Relaxed structures: Ge4SSe2Te

Biaxial strain was applied to Ge4SSe2Te in the (001) plane. Positive strain is tensile. Indices refer to the conventional cell of the ordered crystal (Pm). The atoms and the rest of the lattice relaxed, so that the only stress is the imposed one.

Ge4SSe2Te (Pm), -0.5% biaxial strain in the (001) plane, relaxed in rev-vdW-DF2 (VASP):
{"group": "Pm", "cell": {"a": 4.428, "b": 3.9, "c": 11.093, "beta": 90.63}, "sites": [["Ge", "1a", 0.6536, 0, 0.6113], ["Ge", "1a", 0.8785, 0, 0.1308], ["Ge", "1b", 0.0686, 0.5, 0.8571], ["Ge", "1b", 0.3923, 0.5, 0.3837], ["S", "1b", 0.0052, 0.5, 0.6409], ["Se", "1a", 0.0036, 0, 0.3615], ["Se", "1b", 0.491, 0.5, 0.1551], ["Te", "1a", 0.5072, 0, 0.8597]]}

Ge4SSe2Te (Pm), +0.5% biaxial strain in the (001) plane, relaxed in rev-vdW-DF2 (VASP):
{"group": "Pm", "cell": {"a": 4.473, "b": 3.939, "c": 11.046, "beta": 90.62}, "sites": [["Ge", "1a", 0.6545, 0, 0.6107], ["Ge", "1a", 0.8778, 0, 0.1306], ["Ge", "1b", 0.0692, 0.5, 0.8577], ["Ge", "1b", 0.3913, 0.5, 0.3843], ["S", "1b", 0.0003, 0.5, 0.641], ["Se", "1a", 0.0085, 0, 0.3614], ["Se", "1b", 0.4961, 0.5, 0.1554], ["Te", "1a", 0.5023, 0, 0.8588]]}

Ge4SSe2Te (Pm), +1% biaxial strain in the (001) plane, relaxed in rev-vdW-DF2 (VASP):
{"group": "Pm", "cell": {"a": 4.495, "b": 3.958, "c": 11.016, "beta": 90.68}, "sites": [["Ge", "1a", 0.6557, 0, 0.61], ["Ge", "1a", 0.8762, 0, 0.1304], ["Ge", "1b", 0.0702, 0.5, 0.8584], ["Ge", "1b", 0.3907, 0.5, 0.3847], ["S", "1b", 0.9981, 0.5, 0.6412], ["Se", "1a", 0.011, 0, 0.3614], ["Se", "1b", 0.4978, 0.5, 0.1555], ["Te", "1a", 0.5003, 0, 0.8583]]}

Ge4SSe2Te (Pm), +1% biaxial strain in the (001) plane, other dimensions held, relaxed in rev-vdW-DF2 (VASP):
{"group": "Pm", "cell": {"a": 4.495, "b": 3.958, "c": 11.069, "beta": 90.66}, "sites": [["Ge", "1a", 0.6557, 0, 0.6109], ["Ge", "1a", 0.8764, 0, 0.1315], ["Ge", "1b", 0.0707, 0.5, 0.8574], ["Ge", "1b", 0.3903, 0.5, 0.3838], ["S", "1b", 0.9987, 0.5, 0.6412], ["Se", "1a", 0.0098, 0, 0.3614], ["Se", "1b", 0.4971, 0.5, 0.1556], ["Te", "1a", 0.5012, 0, 0.8582]]}
